Relaxed structures: Mg2PbS3

The outermost plane of Pb on both faces of a (11-20) film of Mg2PbS3 was replaced by Zn, Sn or Hg. The film has 24 atoms in its cell. They relaxed, at the in-plane lattice that an earlier step gave it.

A (11-20) film of Mg2PbS3, about 8 Å thick (on the ordered crystal's own axes), relaxed in PBEsol:
24
Lattice="9.5805 0 0 0 6.5968 0 0 0 18.7132" pbc="T T F"
S 1.939 0.836 6.343
Pb 0 3.298 6.286
S 7.641 5.761 6.343
S 4.79 3.298 6.461
Mg 6.249 1.2 6.926
Mg 3.332 5.397 6.926
Mg 3.272 2.114 8.008
Mg 6.308 4.483 8.008
Pb 0 0 8.1
S 7.89 2.453 8.217
S 1.69 4.144 8.217
S 4.79 0 8.548
S 4.79 3.298 10.165
S 1.69 0.846 10.496
S 7.89 5.751 10.496
Pb 0 3.298 10.613
Mg 6.308 1.184 10.705
Mg 3.272 5.413 10.705
Mg 3.332 2.098 11.788
Mg 6.249 4.499 11.788
S 4.79 0 12.252
Pb 0 0 12.427
S 7.641 2.462 12.37
S 1.939 4.134 12.37

A (11-20) film of Mg2PbS3, about 8 Å thick (on the ordered crystal's own axes), relaxed in r2SCAN:
24
Lattice="9.5805 0 0 0 6.5968 0 0 0 18.7132" pbc="T T F"
Pb 0 3.298 6.159
S 1.927 0.777 6.268
S 7.654 5.82 6.268
S 4.79 3.298 6.377
Mg 6.257 1.219 6.892
Mg 3.323 5.378 6.892
Mg 3.275 2.089 7.88
Mg 6.305 4.508 7.88
Pb 0 0 8.072
S 7.902 2.514 8.123
S 1.679 4.083 8.123
S 4.79 0 8.489
S 4.79 3.298 10.224
S 1.679 0.785 10.59
Pb 0 3.298 10.642
S 7.902 5.812 10.59
Mg 6.305 1.209 10.833
Mg 3.275 5.387 10.833
Mg 3.323 2.079 11.821
Mg 6.257 4.518 11.821
S 4.79 0 12.336
S 7.654 2.521 12.445
S 1.927 4.075 12.445
Pb 0 0 12.554

A (11-20) film of Mg2PbS3, about 8 Å thick (on the ordered crystal's own axes), with Zn for the outermost Pb, relaxed in PBEsol:
24
Lattice="9.5805 0 0 0 6.5968 0 0 0 19.135" pbc="T T F"
S 2.112 0.71 6.257
S 7.469 5.887 6.257
S 4.79 3.298 6.693
Mg 6.185 1.24 7.007
Mg 3.395 5.357 7.007
Pb 0 0 7.579
Mg 3.243 1.987 8.167
Mg 6.337 4.61 8.167
S 4.79 0 8.662
S 7.652 2.377 8.675
Zn 0 3.298 8.712
S 1.928 4.22 8.675
Zn 0 0 10.423
S 1.928 0.922 10.46
S 4.79 3.298 10.473
S 7.652 5.675 10.46
Mg 6.337 1.311 10.968
Mg 3.243 5.285 10.968
Pb 0 3.298 11.556
Mg 3.395 2.058 12.128
Mg 6.185 4.539 12.128
S 4.79 0 12.442
S 7.469 2.589 12.878
S 2.112 4.008 12.878

A (11-20) film of Mg2PbS3, about 8 Å thick (on the ordered crystal's own axes), with Sn for the outermost Pb, relaxed in PBEsol:
24
Lattice="9.5805 0 0 0 6.5968 0 0 0 19.135" pbc="T T F"
Sn 0 3.298 6.529
S 1.929 0.839 6.559
S 7.652 5.758 6.559
S 4.79 3.298 6.656
Mg 6.266 1.203 7.12
Mg 3.315 5.394 7.12
Mg 3.282 2.113 8.189
Mg 6.299 4.484 8.189
Pb 0 0 8.305
S 7.928 2.48 8.374
S 1.652 4.116 8.374
S 4.79 0 8.751
S 4.79 3.298 10.384
S 1.652 0.818 10.761
Pb 0 3.298 10.83
S 7.928 5.779 10.761
Mg 6.299 1.186 10.946
Mg 3.282 5.411 10.946
Mg 3.315 2.095 12.015
Mg 6.266 4.502 12.015
S 4.79 0 12.479
Sn 0 0 12.606
S 7.652 2.459 12.576
S 1.929 4.137 12.576

A (11-20) film of Mg2PbS3, about 8 Å thick (on the ordered crystal's own axes), with Sn for the outermost Pb, relaxed in r2SCAN:
24
Lattice="9.5805 0 0 0 6.5968 0 0 0 19.135" pbc="T T F"
Sn 0 3.298 6.405
S 1.91 0.774 6.478
S 7.67 5.823 6.478
S 4.79 3.298 6.569
Mg 6.274 1.225 7.077
Mg 3.306 5.372 7.077
Mg 3.28 2.08 8.047
Mg 6.3 4.517 8.047
Pb 0 0 8.272
S 7.94 2.543 8.272
S 1.641 4.054 8.272
S 4.79 0 8.677
S 4.79 3.298 10.458
S 1.641 0.756 10.863
Pb 0 3.298 10.863
S 7.94 5.841 10.863
Mg 6.3 1.218 11.088
Mg 3.28 5.379 11.088
Mg 3.306 2.073 12.058
Mg 6.274 4.524 12.058
S 4.79 0 12.566
Sn 0 0 12.73
S 7.67 2.525 12.657
S 1.91 4.072 12.657

A (11-20) film of Mg2PbS3, about 8 Å thick (on the ordered crystal's own axes), with Hg for the outermost Pb, relaxed in PBEsol:
24
Lattice="9.5805 0 0 0 6.5968 0 0 0 19.135" pbc="T T F"
S 2.057 0.662 6.143
S 7.523 5.935 6.143
S 4.79 3.298 6.513
Mg 6.201 1.257 6.906
Mg 3.38 5.34 6.906
Pb 0 0 7.577
Mg 3.264 1.943 7.96
Mg 6.316 4.654 7.96
Hg 0 3.298 8.377
S 4.79 0 8.516
S 7.45 2.451 8.68
S 2.13 4.146 8.68
S 2.13 0.848 10.455
S 7.45 5.749 10.455
S 4.79 3.298 10.619
Hg 0 0 10.758
Mg 6.316 1.356 11.175
Mg 3.264 5.241 11.175
Pb 0 3.298 11.558
Mg 3.38 2.042 12.229
Mg 6.201 4.555 12.229
S 4.79 0 12.622
S 7.523 2.637 12.992
S 2.057 3.96 12.992
